Crystal record: CaHg5 (F-43m)

This crystal was built from CaAu5 (F-43m) by replacing Au by Ga, then replacing Ga by Hg.

The geometry is from PBE (Quantum ESPRESSO, 50 Ry cutoff) under symmetry constraints. Values from the machine-learned potential PET-MAD-S 1.6 follow a separate relaxation.

Computing times, on virtual CPUs of a shared server
Method | k-points | One run
PBE (Quantum ESPRESSO) | 8×8×8 | 97 s on 4 CPUs
r2SCAN (GPAW) | 8×8×8 | not given
PET-MAD-S 1.6 | n/a | under 1 s on 1 CPU
One run is the wall time to compute the 6-atom cell from scratch, at fixed geometry with those k-points, plus any analysis of its bands, orbitals and charges, which differs between methods.

A machine-learned potential finds that this structure, once disturbed, distorts and gains at least 108 meV per atom. The density of states is a broadened average over interpolated bands, and can be 20% or more from the value at the Fermi level itself.

data_CaHg5
_symmetry_space_group_name_H-M 'F-43m'
_symmetry_Int_Tables_number 216
_cell_length_a 8.643
_cell_length_b 8.643
_cell_length_c 8.643
_cell_angle_alpha 90
_cell_angle_beta 90
_cell_angle_gamma 90
loop_
_atom_site_label
_atom_site_fract_x
_atom_site_fract_y
_atom_site_fract_z
Ca1 0 0 0
Hg1 0.1249 0.1249 0.3751
Hg2 0.25 0.25 0.75

At 0 K, PET-MAD-S 1.6 finds it unstable, with imaginary vibration at the zone centre (down to 40i cm⁻¹).

Property | Method and value
Formation energy (eV/atom) | PBE gives −0.161, PET-MAD-S 1.6 gives −0.145
Volume per atom (Å³) | PBE gives 26.90, PET-MAD-S 1.6 gives 26.76
Density of states at E_F (states/eV per atom) | PBE gives 0.59

It has no band gap in PBE. With 11×11×11 k-points in place of 8×8×8, PBE gives a density of states at E_F of 0.64 states/eV per atom.